Relaxed structures: GeSi2O6

One point defect at a time was put into GeSi2O6: O vacancy (site 2 of 3); Ge vacancy. The perfect cell has 36 atoms. Its lattice was held, and the atoms relaxed.

A neutral O vacancy (site 2 of 3) in GeSi2O6 (C2), 36-atom cell, relaxed in PBE:
35
Lattice="-0.032 4.9993 5.5724 -0.032 -4.9993 5.5724 8.8055 0 -0.0502" pbc="T T T"
Ge 4.357 -0.069 0.065
O 3.748 0.981 1.321
Si 2.296 1.399 1.917
Si 6.756 -1.063 2.011
O 2.594 -2.112 2.456
O 6.455 2.38 2.688
O 6.322 -2.283 3.023
O 1.821 0.354 3.079
Si 6.58 0.968 3.5
Si 2.03 -1.156 3.652
O 0.578 -1.72 4.149
O 5.091 0.704 4.17
O 0.542 3.477 4.31
O 7.645 1.217 4.746
O 7.511 -3.717 4.936
O 3.058 -1.169 4.922
O 3.096 3.87 4.959
Ge 8.771 -2.617 5.474
Ge 4.367 -0.161 5.52
Ge 8.719 2.406 5.514
O 5.549 -1.233 6.235
O 1.17 -3.639 6.277
O 1.178 1.396 6.256
O 5.594 3.985 6.382
O 8.183 -1.455 6.651
O 3.758 0.93 6.756
O 8.106 3.462 6.803
Si 6.721 -1.292 7.367
Si 2.331 1.393 7.412
O 2.436 -2.123 8.136
O 6.796 0.084 8.229
O 1.879 0.398 8.634
Si 1.975 -1.084 9.305
Si 6.383 1.252 9.29
O 4.906 0.914 9.893

A neutral Ge vacancy in GeSi2O6 (C2), 36-atom cell, spin-polarized, relaxed in PBE:
{"group": "C2", "cell": {"a": 11.145, "b": 9.999, "c": 8.806, "beta": 90.66}, "sites": [["Ge", "2a", 0, 0.2655, 0], ["Ge", "2a", 0, 0.767, 0], ["Ge", "2b", 0, 0.5134, 0.5], ["O", "4c", 0.0493, 0.1168, 0.6553], ["O", "4c", 0.0562, 0.6165, 0.6451], ["O", "4c", 0.0576, 0.367, 0.145], ["O", "4c", 0.0599, 0.8712, 0.1425], ["O", "4c", 0.1143, 0.1606, 0.9316], ["O", "4c", 0.1163, 0.6655, 0.9328], ["O", "4c", 0.1172, 0.9175, 0.434], ["O", "4c", 0.1178, 0.4123, 0.4346], ["O", "4c", 0.2228, 0.4678, 0.7913], ["O", "4c", 0.2262, 0.7194, 0.2879], ["O", "4c", 0.2272, 0.218, 0.2871], ["O", "4c", 0.2291, 0.9691, 0.7884], ["Si", "4c", 0.167, 0.6171, 0.7681], ["Si", "4c", 0.1682, 0.3654, 0.2696], ["Si", "4c", 0.1696, 0.8697, 0.2671], ["Si", "4c", 0.1696, 0.1158, 0.7674]]}
